Lu6AuHg (Pm-3)

The starting structure is that of Zr3Au (Pm-3n), with Zr replaced by Lu and half of the Au replaced by Hg in one ordered arrangement.

The geometry is from PBE (VASP, 450 eV cutoff) under symmetry constraints. Single-point runs followed with LAK (VASP) and all-electron LDA (FLEUR). Values from the machine-learned potential PET-MAD-S 1.6 follow a separate relaxation.

Computing times, on virtual CPUs of a shared server
Method | k-points | One run
PBE (VASP) | 6×6×6 | not given
LDA (FLEUR) | 6×6×6 | 5.6 min on 2 CPUs
LAK (VASP) | 6×6×6 | not given
PET-MAD-S 1.6 | n/a | under 1 s on 1 CPU
One run is the wall time to compute the 8-atom cell from scratch, at fixed geometry with those k-points, plus any analysis of its bands, orbitals and charges, which differs between methods.

A machine-learned potential finds that this structure, once disturbed, distorts and gains at least 100 meV per atom. The density of states is a broadened average over interpolated bands, and can be 20% or more from the value at the Fermi level itself.

Property | Method and value
Formation energy (eV/atom) | PBE gives −0.170, PET-MAD-S 1.6 gives −0.238
Volume per atom (Å³) | PBE gives 25.52, PET-MAD-S 1.6 gives 24.50
Density of states at E_F (states/eV per atom) | PBE gives 1.17, LAK gives 0.89, LDA gives 1.33

It has no band gap in PBE, and the states at the Fermi level are mainly Lu d.

At 0 K, PET-MAD-S 1.6 finds it unstable against strain.

The crystal is cubic, Pm-3 (No. 200), with a = 5.888 Å. Its sites are Lu 6f (0, 1/2, 0.249); Au 1a (0, 0, 0); Hg 1b (1/2, 1/2, 1/2).